Tetragonal Na2GaBO4 from first principles

Na2GaBO4 was modelled from Ag2AlBO4 (I-4) by replacing Ag by Na, then replacing Al by Ga.

Structure relaxed by PBEsol in the program VASP. Relaxed separately: the hybrid HSE06 (VASP), the machine-learned potential SevenNet-l3i5 and r2SCAN (VASP).

Computing times, on virtual CPUs of a shared Intel Xeon server
Method | k-points | One run
PBEsol (VASP) | 7×7×7 | 59 s on 1 CPU
r2SCAN (VASP) | 7×7×7 | 2.4 min on 1 CPU
HSE06 (VASP) | 3×3×3 | 91 s on 4 CPUs
RPA@r2SCAN (VASP) | n/a | 23 min on 16 CPUs
SevenNet-l3i5 | n/a | under 1 s on 1 CPU
One run is the wall time to compute the 8-atom cell from scratch, at fixed geometry with those k-points, plus any analysis of its bands, orbitals and charges, which differs between methods. Semilocal runs correct the energies, forces and stresses of HSE06 (VASP) for a coarse k-mesh, and a single run's time leaves them out. The RPA's time for a cell covers about twenty starts of its program, on the primitive cell and several k-meshes, which count as one run.

The HSE06 k-mesh is coarse, which can put its gap about 0.05 eV off.

The crystal is tetragonal (I-4). Its primitive cell in POSCAR format:
Na2GaBO4
1.0
-2.4694 2.4694 3.4982
2.4694 -2.4694 3.4982
2.4694 2.4694 -3.4982
B O Ga Na
1 4 1 2
Direct
0.75 0.25 0.5
0.4921 0.9233 0.1454
0.0767 0.2221 0.5688
0.7779 0.3467 0.8546
0.6533 0.5079 0.4312
0.5 0.5 0
0 0 0
0.25 0.75 0.5

Na has 4 O at 2.26 to 2.41 Å; Ga has 4 O at 1.85 Å; B has 4 O at 1.50 Å.

At 0 K, PBEsol finds no imaginary vibration at the zone centre. The RPA's numerical error is about 5 meV per atom in a crystal with a clear gap and 15 in one without, or at times three times that, so it doesn't resolve smaller differences. In RPA@r2SCAN (VASP), at the PBEsol geometry and so with some strain energy, this crystal's formation energy from the elements is −2.255 eV/atom.

Property | PBEsol | HSE06 | SevenNet-l3i5 | r2SCAN
Band gap (eV) | 3.80 | 5.67 | n/a | 4.56
Formation energy (eV/atom) | −2.097 | −2.122 | −2.014 | −2.233
Volume per atom (Å³) | 10.67 | 10.68 | 10.99 | 10.59
Mean static permittivity | 9.1 | n/a | n/a | n/a
Bulk modulus (GPa) | 102 | n/a | 97 | n/a
Harmonic-mean electron mass (m_e) | 0.429 | 0.443 | n/a | 0.446
Harmonic-mean hole mass (m_e) | 2.69 | 2.47 | n/a | 2.72
Mean electronic permittivity | 3.00 | n/a | n/a | n/a
Shear modulus (GPa) | 49 | n/a | 47 | n/a
Debye temperature from elasticity (K) | 548 | n/a | 538 | n/a
Highest TO phonon at Γ (cm⁻¹) | 856 | 880 | 829 | n/a

In PBEsol the gap is indirect; the valence edge is mainly O p; the conduction edge is mainly O s, Na s and Ga s.